Relaxed structures: Ru5Pt3

One point defect at a time was put into Ru5Pt3: Ru vacancy (site 1 of 5); Ru vacancy (site 4 of 5). The perfect cell has 32 atoms. Its lattice was held, and the atoms relaxed.

A neutral Ru vacancy (site 1 of 5) in Ru5Pt3 (Pmm2), 32-atom cell, relaxed in PBE:
{"group": "Fmm2", "cell": {"a": 8.77, "b": 11.018, "c": 19.173}, "sites": [["Pt", "4a", 0, 0, 0.0387], ["Pt", "4a", 0, 0, 0.5388], ["Pt", "8c", 0, 0.249, 0.039], ["Pt", "16e", 0.2439, 0.1231, 0.3323], ["Pt", "16e", 0.2492, 0.1247, 0.5871], ["Ru", "4a", 0, 0, 0.7902], ["Ru", "8b", 0.25, 0.25, 0.2105], ["Ru", "8b", 0.25, 0.25, 0.4559], ["Ru", "8c", 0, 0.1239, 0.6713], ["Ru", "8c", 0, 0.1246, 0.9135], ["Ru", "8c", 0, 0.125, 0.1699], ["Ru", "8c", 0, 0.1257, 0.4158], ["Ru", "8c", 0, 0.2473, 0.7897], ["Ru", "8d", 0.2468, 0, 0.2111], ["Ru", "8d", 0.2488, 0, 0.4556]]}

A neutral Ru vacancy (site 4 of 5) in Ru5Pt3 (Pmm2), 32-atom cell, relaxed in PBE:
{"group": "Fmm2", "cell": {"a": 8.77, "b": 11.018, "c": 19.173}, "sites": [["Pt", "8b", 0.25, 0.25, 0.2098], ["Pt", "8b", 0.25, 0.25, 0.4617], ["Pt", "8c", 0, 0.1223, 0.9101], ["Pt", "8c", 0, 0.1262, 0.415], ["Pt", "8d", 0.2436, 0, 0.71], ["Pt", "8d", 0.2486, 0, 0.9613], ["Ru", "4a", 0, 0, 0.0454], ["Ru", "4a", 0, 0, 0.289], ["Ru", "4a", 0, 0, 0.5459], ["Ru", "8c", 0, 0.1254, 0.1648], ["Ru", "8c", 0, 0.129, 0.6642], ["Ru", "8c", 0, 0.2482, 0.2892], ["Ru", "8c", 0, 0.2487, 0.5466], ["Ru", "16e", 0.2473, 0.1238, 0.331], ["Ru", "16e", 0.2498, 0.1242, 0.5853]]}
